Relaxed structures: CdO

Biaxial strain was applied to CdO in the (001) plane. Positive strain is tensile. The atoms and the rest of the lattice relaxed, so that the only stress is the imposed one.

CdO (Fm-3m), relaxed in r2SCAN (our DFT code):
{"group": "Fm-3m", "cell": {"a": 4.706}, "sites": [["Cd", "4a", 0, 0, 0], ["O", "4b", 0, 0, 0.5]]}

CdO (Fm-3m), relaxed in vdW-DF3-opt2 (Quantum ESPRESSO):
{"group": "Fm-3m", "cell": {"a": 4.737}, "sites": [["Cd", "4a", 0, 0, 0], ["O", "4b", 0, 0, 0.5]]}

CdO (Fm-3m), relaxed in revTPSS (VASP):
{"group": "Fm-3m", "cell": {"a": 4.73}, "sites": [["Cd", "4a", 0, 0, 0], ["O", "4b", 0, 0, 0.5]]}

CdO (Fm-3m), relaxed in HSE06 (our DFT code):
{"group": "Fm-3m", "cell": {"a": 4.706}, "sites": [["Cd", "4a", 0, 0, 0], ["O", "4b", 0, 0, 0.5]]}

CdO (Fm-3m), relaxed in LDA (CP2K):
{"group": "Fm-3m", "cell": {"a": 4.668}, "sites": [["Cd", "4a", 0, 0, 0], ["O", "4b", 0, 0, 0.5]]}

CdO (Fm-3m), -2% biaxial strain in the (001) plane, relaxed in r2SCAN (our DFT code):
{"group": "I4/mmm", "cell": {"a": 3.261, "c": 4.808}, "sites": [["Cd", "2a", 0, 0, 0], ["O", "2b", 0, 0, 0.5]]}

CdO (Fm-3m), -2% biaxial strain in the (001) plane, relaxed in PBEsol (our DFT code):
{"group": "I4/mmm", "cell": {"a": 3.25, "c": 4.795}, "sites": [["Cd", "2a", 0, 0, 0], ["O", "2b", 0, 0, 0.5]]}

CdO (Fm-3m), -2% biaxial strain in the (001) plane, relaxed in rev-vdW-DF2 (VASP):
{"group": "I4/mmm", "cell": {"a": 3.287, "c": 4.846}, "sites": [["Cd", "2a", 0, 0, 0], ["O", "2b", 0, 0, 0.5]]}

CdO (Fm-3m), -2% biaxial strain in the (001) plane, relaxed in vdW-DF3-opt2 (Quantum ESPRESSO):
{"group": "I4/mmm", "cell": {"a": 3.282, "c": 4.839}, "sites": [["Cd", "2a", 0, 0, 0], ["O", "2b", 0, 0, 0.5]]}

CdO (Fm-3m), -2% biaxial strain in the (001) plane, relaxed in revTPSS (VASP):
{"group": "I4/mmm", "cell": {"a": 3.278, "c": 4.823}, "sites": [["Cd", "2a", 0, 0, 0], ["O", "2b", 0, 0, 0.5]]}

CdO (Fm-3m), -2% biaxial strain in the (001) plane, relaxed in HSE06 (our DFT code):
{"group": "I4/mmm", "cell": {"a": 3.261, "c": 4.815}, "sites": [["Cd", "2a", 0, 0, 0], ["O", "2b", 0, 0, 0.5]]}

CdO (Fm-3m), -2% biaxial strain in the (001) plane, relaxed in LDA (CP2K):
{"group": "I4/mmm", "cell": {"a": 3.235, "c": 4.769}, "sites": [["Cd", "2a", 0, 0, 0], ["O", "2b", 0, 0, 0.5]]}

CdO (Fm-3m), -1% biaxial strain in the (001) plane, relaxed in r2SCAN (our DFT code):
{"group": "I4/mmm", "cell": {"a": 3.294, "c": 4.755}, "sites": [["Cd", "2a", 0, 0, 0], ["O", "2b", 0, 0, 0.5]]}

CdO (Fm-3m), -1% biaxial strain in the (001) plane, relaxed in PBEsol (our DFT code):
{"group": "I4/mmm", "cell": {"a": 3.283, "c": 4.742}, "sites": [["Cd", "2a", 0, 0, 0], ["O", "2b", 0, 0, 0.5]]}

CdO (Fm-3m), -1% biaxial strain in the (001) plane, relaxed in rev-vdW-DF2 (VASP):
{"group": "I4/mmm", "cell": {"a": 3.321, "c": 4.794}, "sites": [["Cd", "2a", 0, 0, 0], ["O", "2b", 0, 0, 0.5]]}

CdO (Fm-3m), -1% biaxial strain in the (001) plane, relaxed in vdW-DF3-opt2 (Quantum ESPRESSO):
{"group": "I4/mmm", "cell": {"a": 3.316, "c": 4.787}, "sites": [["Cd", "2a", 0, 0, 0], ["O", "2b", 0, 0, 0.5]]}

CdO (Fm-3m), -1% biaxial strain in the (001) plane, relaxed in revTPSS (VASP):
{"group": "I4/mmm", "cell": {"a": 3.311, "c": 4.775}, "sites": [["Cd", "2a", 0, 0, 0], ["O", "2b", 0, 0, 0.5]]}

CdO (Fm-3m), -1% biaxial strain in the (001) plane, relaxed in HSE06 (our DFT code):
{"group": "I4/mmm", "cell": {"a": 3.294, "c": 4.758}, "sites": [["Cd", "2a", 0, 0, 0], ["O", "2b", 0, 0, 0.5]]}

CdO (Fm-3m), -1% biaxial strain in the (001) plane, relaxed in LDA (CP2K):
{"group": "I4/mmm", "cell": {"a": 3.268, "c": 4.717}, "sites": [["Cd", "2a", 0, 0, 0], ["O", "2b", 0, 0, 0.5]]}

CdO (Fm-3m), +1% biaxial strain in the (001) plane, relaxed in r2SCAN (our DFT code):
{"group": "I4/mmm", "cell": {"a": 3.361, "c": 4.659}, "sites": [["Cd", "2a", 0, 0, 0], ["O", "2b", 0, 0, 0.5]]}

CdO (Fm-3m), +1% biaxial strain in the (001) plane, relaxed in PBEsol (our DFT code):
{"group": "I4/mmm", "cell": {"a": 3.35, "c": 4.642}, "sites": [["Cd", "2a", 0, 0, 0], ["O", "2b", 0, 0, 0.5]]}

CdO (Fm-3m), +1% biaxial strain in the (001) plane, relaxed in rev-vdW-DF2 (VASP):
{"group": "I4/mmm", "cell": {"a": 3.388, "c": 4.696}, "sites": [["Cd", "2a", 0, 0, 0], ["O", "2b", 0, 0, 0.5]]}

CdO (Fm-3m), +1% biaxial strain in the (001) plane, relaxed in vdW-DF3-opt2 (Quantum ESPRESSO):
{"group": "I4/mmm", "cell": {"a": 3.383, "c": 4.69}, "sites": [["Cd", "2a", 0, 0, 0], ["O", "2b", 0, 0, 0.5]]}

CdO (Fm-3m), +1% biaxial strain in the (001) plane, relaxed in revTPSS (VASP):
{"group": "I4/mmm", "cell": {"a": 3.378, "c": 4.687}, "sites": [["Cd", "2a", 0, 0, 0], ["O", "2b", 0, 0, 0.5]]}

CdO (Fm-3m), +1% biaxial strain in the (001) plane, relaxed in HSE06 (our DFT code):
{"group": "I4/mmm", "cell": {"a": 3.361, "c": 4.656}, "sites": [["Cd", "2a", 0, 0, 0], ["O", "2b", 0, 0, 0.5]]}

CdO (Fm-3m), +1% biaxial strain in the (001) plane, relaxed in LDA (CP2K):
{"group": "I4/mmm", "cell": {"a": 3.334, "c": 4.623}, "sites": [["Cd", "2a", 0, 0, 0], ["O", "2b", 0, 0, 0.5]]}

CdO (Fm-3m), +2% biaxial strain in the (001) plane, relaxed in r2SCAN (our DFT code):
{"group": "I4/mmm", "cell": {"a": 3.394, "c": 4.615}, "sites": [["Cd", "2a", 0, 0, 0], ["O", "2b", 0, 0, 0.5]]}

CdO (Fm-3m), +2% biaxial strain in the (001) plane, relaxed in PBEsol (our DFT code):
{"group": "I4/mmm", "cell": {"a": 3.383, "c": 4.598}, "sites": [["Cd", "2a", 0, 0, 0], ["O", "2b", 0, 0, 0.5]]}

CdO (Fm-3m), +2% biaxial strain in the (001) plane, relaxed in rev-vdW-DF2 (VASP):
{"group": "I4/mmm", "cell": {"a": 3.421, "c": 4.653}, "sites": [["Cd", "2a", 0, 0, 0], ["O", "2b", 0, 0, 0.5]]}

CdO (Fm-3m), +2% biaxial strain in the (001) plane, relaxed in vdW-DF3-opt2 (Quantum ESPRESSO):
{"group": "I4/mmm", "cell": {"a": 3.416, "c": 4.646}, "sites": [["Cd", "2a", 0, 0, 0], ["O", "2b", 0, 0, 0.5]]}

CdO (Fm-3m), +2% biaxial strain in the (001) plane, relaxed in revTPSS (VASP):
{"group": "I4/mmm", "cell": {"a": 3.412, "c": 4.648}, "sites": [["Cd", "2a", 0, 0, 0], ["O", "2b", 0, 0, 0.5]]}

CdO (Fm-3m), +2% biaxial strain in the (001) plane, relaxed in HSE06 (our DFT code):
{"group": "I4/mmm", "cell": {"a": 3.394, "c": 4.61}, "sites": [["Cd", "2a", 0, 0, 0], ["O", "2b", 0, 0, 0.5]]}

CdO (Fm-3m), +2% biaxial strain in the (001) plane, relaxed in LDA (CP2K):
{"group": "I4/mmm", "cell": {"a": 3.367, "c": 4.58}, "sites": [["Cd", "2a", 0, 0, 0], ["O", "2b", 0, 0, 0.5]]}

CdO (Fm-3m), +2% biaxial strain in the (001) plane, other dimensions held, relaxed in r2SCAN (our DFT code):
{"group": "I4/mmm", "cell": {"a": 3.394, "c": 4.706}, "sites": [["Cd", "2a", 0, 0, 0], ["O", "2b", 0, 0, 0.5]]}

CdO (Fm-3m), +2% biaxial strain in the (001) plane, other dimensions held, relaxed in PBEsol (our DFT code):
{"group": "I4/mmm", "cell": {"a": 3.383, "c": 4.69}, "sites": [["Cd", "2a", 0, 0, 0], ["O", "2b", 0, 0, 0.5]]}

CdO (Fm-3m), +2% biaxial strain in the (001) plane, other dimensions held, relaxed in rev-vdW-DF2 (VASP):
{"group": "I4/mmm", "cell": {"a": 3.421, "c": 4.743}, "sites": [["Cd", "2a", 0, 0, 0], ["O", "2b", 0, 0, 0.5]]}

CdO (Fm-3m), +2% biaxial strain in the (001) plane, other dimensions held, relaxed in vdW-DF3-opt2 (Quantum ESPRESSO):
{"group": "I4/mmm", "cell": {"a": 3.416, "c": 4.737}, "sites": [["Cd", "2a", 0, 0, 0], ["O", "2b", 0, 0, 0.5]]}

CdO (Fm-3m), +2% biaxial strain in the (001) plane, other dimensions held, relaxed in revTPSS (VASP):
{"group": "I4/mmm", "cell": {"a": 3.412, "c": 4.73}, "sites": [["Cd", "2a", 0, 0, 0], ["O", "2b", 0, 0, 0.5]]}

CdO (Fm-3m), +2% biaxial strain in the (001) plane, other dimensions held, relaxed in HSE06 (our DFT code):
{"group": "I4/mmm", "cell": {"a": 3.394, "c": 4.706}, "sites": [["Cd", "2a", 0, 0, 0], ["O", "2b", 0, 0, 0.5]]}

CdO (Fm-3m), +2% biaxial strain in the (001) plane, other dimensions held, relaxed in LDA (CP2K):
{"group": "I4/mmm", "cell": {"a": 3.367, "c": 4.668}, "sites": [["Cd", "2a", 0, 0, 0], ["O", "2b", 0, 0, 0.5]]}
